Relaxed structures: TaRu

Hydrostatic pressure was applied to TaRu. The atoms and the lattice relaxed at each pressure.

TaRu (Pm-3m), unstable to distortion according to a learned potential, relaxed in AM05+SOC (VASP):
{"group": "Pm-3m", "cell": {"a": 3.134}, "sites": [["Ru", "1b", 0.5, 0.5, 0.5], ["Ta", "1a", 0, 0, 0]]}

TaRu (Pm-3m), unstable to distortion according to a learned potential, relaxed in r2SCAN-L (VASP):
{"group": "Pm-3m", "cell": {"a": 3.17}, "sites": [["Ru", "1b", 0.5, 0.5, 0.5], ["Ta", "1a", 0, 0, 0]]}

TaRu (Pm-3m), unstable to distortion according to a learned potential, relaxed in LAK (VASP):
{"group": "Pm-3m", "cell": {"a": 3.198}, "sites": [["Ru", "1b", 0.5, 0.5, 0.5], ["Ta", "1a", 0, 0, 0]]}

TaRu (Pm-3m), at 1.5 GPa, relaxed in r2SCAN (VASP):
{"group": "Pm-3m", "cell": {"a": 3.153}, "sites": [["Ru", "1b", 0.5, 0.5, 0.5], ["Ta", "1a", 0, 0, 0]]}

TaRu (Pm-3m), at 1.5 GPa, relaxed in PBEsol (GPAW):
{"group": "Pm-3m", "cell": {"a": 3.136}, "sites": [["Ru", "1b", 0.5, 0.5, 0.5], ["Ta", "1a", 0, 0, 0]]}

TaRu (Pm-3m), at 1.5 GPa, relaxed in AM05+SOC (VASP):
{"group": "Pm-3m", "cell": {"a": 3.129}, "sites": [["Ru", "1b", 0.5, 0.5, 0.5], ["Ta", "1a", 0, 0, 0]]}

TaRu (Pm-3m), at 1.5 GPa, relaxed in r2SCAN-L (VASP):
{"group": "Pm-3m", "cell": {"a": 3.164}, "sites": [["Ru", "1b", 0.5, 0.5, 0.5], ["Ta", "1a", 0, 0, 0]]}

TaRu (Pm-3m), at 1.5 GPa, relaxed in LAK (VASP):
{"group": "Pm-3m", "cell": {"a": 3.192}, "sites": [["Ru", "1b", 0.5, 0.5, 0.5], ["Ta", "1a", 0, 0, 0]]}

TaRu (Pm-3m), at 1.5 GPa, relaxed in LDA (SIESTA):
{"group": "Pm-3m", "cell": {"a": 3.114}, "sites": [["Ru", "1b", 0.5, 0.5, 0.5], ["Ta", "1a", 0, 0, 0]]}

TaRu (Pm-3m), at 3 GPa, relaxed in r2SCAN (VASP):
{"group": "Pm-3m", "cell": {"a": 3.148}, "sites": [["Ru", "1b", 0.5, 0.5, 0.5], ["Ta", "1a", 0, 0, 0]]}

TaRu (Pm-3m), at 3 GPa, relaxed in PBEsol (GPAW):
{"group": "Pm-3m", "cell": {"a": 3.13}, "sites": [["Ru", "1b", 0.5, 0.5, 0.5], ["Ta", "1a", 0, 0, 0]]}

TaRu (Pm-3m), at 3 GPa, relaxed in AM05+SOC (VASP):
{"group": "Pm-3m", "cell": {"a": 3.123}, "sites": [["Ru", "1b", 0.5, 0.5, 0.5], ["Ta", "1a", 0, 0, 0]]}

TaRu (Pm-3m), at 3 GPa, relaxed in r2SCAN-L (VASP):
{"group": "Pm-3m", "cell": {"a": 3.158}, "sites": [["Ru", "1b", 0.5, 0.5, 0.5], ["Ta", "1a", 0, 0, 0]]}

TaRu (Pm-3m), at 3 GPa, relaxed in LAK (VASP):
{"group": "Pm-3m", "cell": {"a": 3.186}, "sites": [["Ru", "1b", 0.5, 0.5, 0.5], ["Ta", "1a", 0, 0, 0]]}

TaRu (Pm-3m), at 3 GPa, relaxed in LDA (SIESTA):
{"group": "Pm-3m", "cell": {"a": 3.109}, "sites": [["Ru", "1b", 0.5, 0.5, 0.5], ["Ta", "1a", 0, 0, 0]]}

TaRu (Pm-3m), at 4.5 GPa, relaxed in r2SCAN (VASP):
{"group": "Pm-3m", "cell": {"a": 3.142}, "sites": [["Ru", "1b", 0.5, 0.5, 0.5], ["Ta", "1a", 0, 0, 0]]}

TaRu (Pm-3m), at 4.5 GPa, relaxed in PBEsol (GPAW):
{"group": "Pm-3m", "cell": {"a": 3.125}, "sites": [["Ru", "1b", 0.5, 0.5, 0.5], ["Ta", "1a", 0, 0, 0]]}

TaRu (Pm-3m), at 4.5 GPa, relaxed in AM05+SOC (VASP):
{"group": "Pm-3m", "cell": {"a": 3.118}, "sites": [["Ru", "1b", 0.5, 0.5, 0.5], ["Ta", "1a", 0, 0, 0]]}

TaRu (Pm-3m), at 4.5 GPa, relaxed in r2SCAN-L (VASP):
{"group": "Pm-3m", "cell": {"a": 3.152}, "sites": [["Ru", "1b", 0.5, 0.5, 0.5], ["Ta", "1a", 0, 0, 0]]}

TaRu (Pm-3m), at 4.5 GPa, relaxed in LAK (VASP):
{"group": "Pm-3m", "cell": {"a": 3.18}, "sites": [["Ru", "1b", 0.5, 0.5, 0.5], ["Ta", "1a", 0, 0, 0]]}

TaRu (Pm-3m), at 4.5 GPa, relaxed in LDA (SIESTA):
{"group": "Pm-3m", "cell": {"a": 3.104}, "sites": [["Ru", "1b", 0.5, 0.5, 0.5], ["Ta", "1a", 0, 0, 0]]}
